Relaxed structures: Cd3Zn5Te8

In Cd3Zn5Te8, one Te atom in 16 (site 7 of 8) was replaced by Cl or As. All runs used one cell of 32 atoms, in which the atoms and the lattice relaxed.

Cd3Zn5Te8 (P1), relaxed in r2SCAN:
32
Lattice="0 -8.8602 -0.0002 9.6967 -2.2151 -0.0218 0.4845 2.2153 11.5355" pbc="T T T"
Zn 3.04 -8.86 0.753
Zn 3.04 -4.43 0.753
Te 4.503 -6.645 1.146
Te 4.503 -2.215 1.146
Cd 9.15 -8.86 2.2
Cd 9.15 -4.43 2.2
Te 1.125 -4.43 2.581
Te 1.125 0.001 2.581
Zn 5.526 -6.645 3.629
Zn 5.526 -2.215 3.629
Te 7.001 -8.86 4.029
Te 7.001 -4.43 4.029
Zn 2.026 -4.43 5.049
Zn 2.026 0.001 5.049
Te 3.471 -6.644 5.309
Te 3.471 -2.214 5.31
Zn 8.234 -8.861 6.42
Zn 8.234 -4.43 6.42
Te 9.727 -6.645 6.795
Te 9.727 -2.215 6.796
Cd 4.555 -6.645 7.895
Cd 4.555 -2.215 7.895
Te 6.24 -4.43 8.157
Te 6.24 0 8.157
Zn 1.041 -4.43 9.321
Zn 1.041 0 9.322
Te 2.48 -6.645 9.809
Te 2.48 -2.215 9.809
Cd 7.096 -4.43 10.818
Cd 7.096 0 10.818
Te 8.778 -6.645 11.074
Te 8.778 -2.215 11.074

Cd3Zn5Te8 (P1), relaxed in PBEsol:
32
Lattice="0.0002 -8.7863 -0.0004 9.6051 -2.1968 -0.0201 0.4816 2.1971 11.4322" pbc="T T T"
Zn 3.013 -8.787 0.742
Zn 3.013 -4.393 0.743
Te 4.461 -6.59 1.136
Te 4.461 -2.196 1.136
Cd 9.065 -8.786 2.182
Cd 9.065 -4.393 2.182
Te 1.113 -4.392 2.557
Te 1.113 0.001 2.557
Zn 5.48 -6.59 3.595
Zn 5.48 -2.197 3.595
Te 6.937 -8.786 3.994
Te 6.937 -4.393 3.994
Zn 2.009 -4.392 5.007
Zn 2.008 0.001 5.007
Te 3.44 -6.588 5.263
Te 3.44 -2.195 5.264
Zn 8.159 -8.787 6.363
Zn 8.159 -4.394 6.363
Te 9.634 -6.59 6.737
Te 9.634 -2.197 6.738
Cd 4.513 -6.59 7.826
Cd 4.513 -2.197 7.826
Te 6.18 -4.393 8.087
Te 6.18 0 8.087
Zn 1.033 -4.394 9.235
Zn 1.033 0 9.235
Te 2.457 -6.59 9.72
Te 2.456 -2.197 9.72
Cd 7.03 -4.393 10.723
Cd 7.03 0 10.723
Te 8.695 -6.589 10.978
Te 8.694 -2.196 10.978

Cl substituting for Te (site 7 of 8) in Cd3Zn5Te8 (P1), 1 in 16, relaxed in r2SCAN:
32
Lattice="-0.0221 -8.8219 -0.0011 9.726 -2.1814 -0.0463 0.4622 2.208 11.4965" pbc="T T T"
Zn 3.116 -8.804 0.693
Zn 2.999 -4.41 0.737
Te 4.504 -6.595 1.136
Te 4.492 -2.216 1.134
Cd 9.199 -8.88 2.205
Cd 9.227 -4.22 2.225
Te 1.065 -4.395 2.548
Cl 1.387 0.052 2.545
Zn 5.531 -6.609 3.618
Zn 5.528 -2.203 3.611
Te 7.001 -8.833 3.986
Te 7.006 -4.397 3.994
Zn 1.953 -4.413 5.015
Zn 2.024 0.01 5.059
Te 3.424 -2.207 5.241
Te 3.42 -6.612 5.259
Zn 8.199 -8.799 6.379
Zn 8.194 -4.405 6.387
Te 9.709 -2.197 6.704
Te 9.701 -6.6 6.752
Cd 4.515 -2.197 7.839
Cd 4.502 -6.59 7.86
Te 6.219 -4.397 8.14
Te 6.212 0.012 8.101
Zn 0.99 -4.409 9.292
Zn 1 -0.004 9.263
Te 2.425 -6.621 9.782
Te 2.44 -2.207 9.754
Cd 7.124 -4.376 10.805
Cd 7.068 0.006 10.757
Te 8.776 -6.632 11.045
Te 8.815 -2.157 11.044

Cl substituting for Te (site 7 of 8) in Cd3Zn5Te8 (P1), 1 in 16, relaxed in PBEsol:
32
Lattice="-0.0224 -8.7524 -0.0013 9.6228 -2.1636 -0.0462 0.4573 2.1909 11.406" pbc="T T T"
Zn 3.048 -8.732 0.704
Zn 2.985 -4.376 0.72
Te 4.456 -6.548 1.131
Te 4.441 -2.191 1.13
Cd 9.092 -8.774 2.178
Cd 9.117 -4.234 2.191
Te 1.079 -4.362 2.534
Cl 1.298 0.041 2.53
Zn 5.485 -6.554 3.585
Zn 5.476 -2.183 3.58
Te 6.936 -8.763 3.96
Te 6.943 -4.357 3.966
Zn 1.951 -4.381 4.99
Zn 1.986 0.012 4.986
Te 3.396 -6.568 5.218
Te 3.394 -2.184 5.2
Zn 8.122 -8.73 6.337
Zn 8.115 -4.366 6.343
Te 9.603 -6.546 6.701
Te 9.61 -2.179 6.654
Cd 4.454 -6.538 7.802
Cd 4.469 -2.175 7.775
Te 6.148 0.014 8.042
Te 6.151 -4.361 8.078
Zn 0.986 -4.373 9.215
Zn 0.994 -0.001 9.184
Te 2.398 -6.569 9.703
Te 2.418 -2.188 9.676
Cd 7.043 -4.342 10.72
Cd 6.985 0.013 10.678
Te 8.681 -6.578 10.954
Te 8.715 -2.137 10.951

As substituting for Te (site 7 of 8) in Cd3Zn5Te8 (P1), 1 in 16, relaxed in r2SCAN:
32
Lattice="-0.0004 -8.7333 -0.0003 9.7159 -2.1829 -0.0119 0.4973 2.1838 11.4886" pbc="T T T"
Zn 3.033 -4.362 0.777
Zn 2.898 -8.739 0.896
Te 4.487 -6.564 1.155
Te 4.497 -2.168 1.153
Cd 9.272 -8.935 2.228
Cd 9.276 -4.163 2.222
Te 1.083 -4.367 2.56
As 1.194 0.001 2.592
Zn 5.555 -6.542 3.606
Zn 5.542 -2.19 3.622
Te 7.046 -8.739 3.991
Te 7.055 -4.36 3.995
Zn 1.975 0.006 4.852
Zn 2.04 -4.37 5.001
Te 3.492 -6.561 5.28
Te 3.477 -2.17 5.279
Zn 8.255 -8.744 6.379
Zn 8.26 -4.356 6.386
Te 9.777 -2.181 6.746
Te 9.76 -6.553 6.769
Cd 4.536 -6.546 7.876
Cd 4.546 -2.187 7.861
Te 6.276 -4.368 8.14
Te 6.266 0.002 8.124
Zn 1.038 -4.38 9.28
Zn 1.037 0.013 9.263
Te 2.494 -6.551 9.809
Te 2.488 -2.182 9.778
Cd 7.102 -4.366 10.813
Cd 7.101 0.001 10.785
Te 8.825 -6.552 11.074
Te 8.826 -2.18 11.067

As substituting for Te (site 7 of 8) in Cd3Zn5Te8 (P1), 1 in 16, relaxed in PBEsol:
32
Lattice="-0.0002 -8.652 -0.0009 9.6288 -2.1628 -0.0104 0.4946 2.1642 11.3909" pbc="T T T"
Zn 3.006 -4.321 0.769
Zn 2.875 -8.658 0.877
Te 4.447 -6.505 1.145
Te 4.459 -2.146 1.142
Cd 9.184 -8.849 2.21
Cd 9.188 -4.128 2.205
Te 1.068 -4.326 2.537
As 1.182 0.002 2.572
Zn 5.508 -6.482 3.574
Zn 5.494 -2.169 3.59
Te 6.985 -8.657 3.956
Te 6.994 -4.319 3.96
Zn 1.959 0.006 4.822
Zn 2.021 -4.329 4.959
Te 3.463 -6.501 5.238
Te 3.447 -2.148 5.238
Zn 8.181 -8.662 6.324
Zn 8.187 -4.316 6.33
Te 9.673 -6.491 6.711
Te 9.692 -2.16 6.691
Cd 4.498 -6.484 7.81
Cd 4.507 -2.167 7.796
Te 6.222 -4.327 8.074
Te 6.211 0.002 8.06
Zn 1.03 -4.338 9.195
Zn 1.03 0.013 9.181
Te 2.476 -6.489 9.724
Te 2.468 -2.162 9.696
Cd 7.038 -4.325 10.722
Cd 7.041 0.001 10.696
Te 8.749 -6.488 10.982
Te 8.751 -2.161 10.977
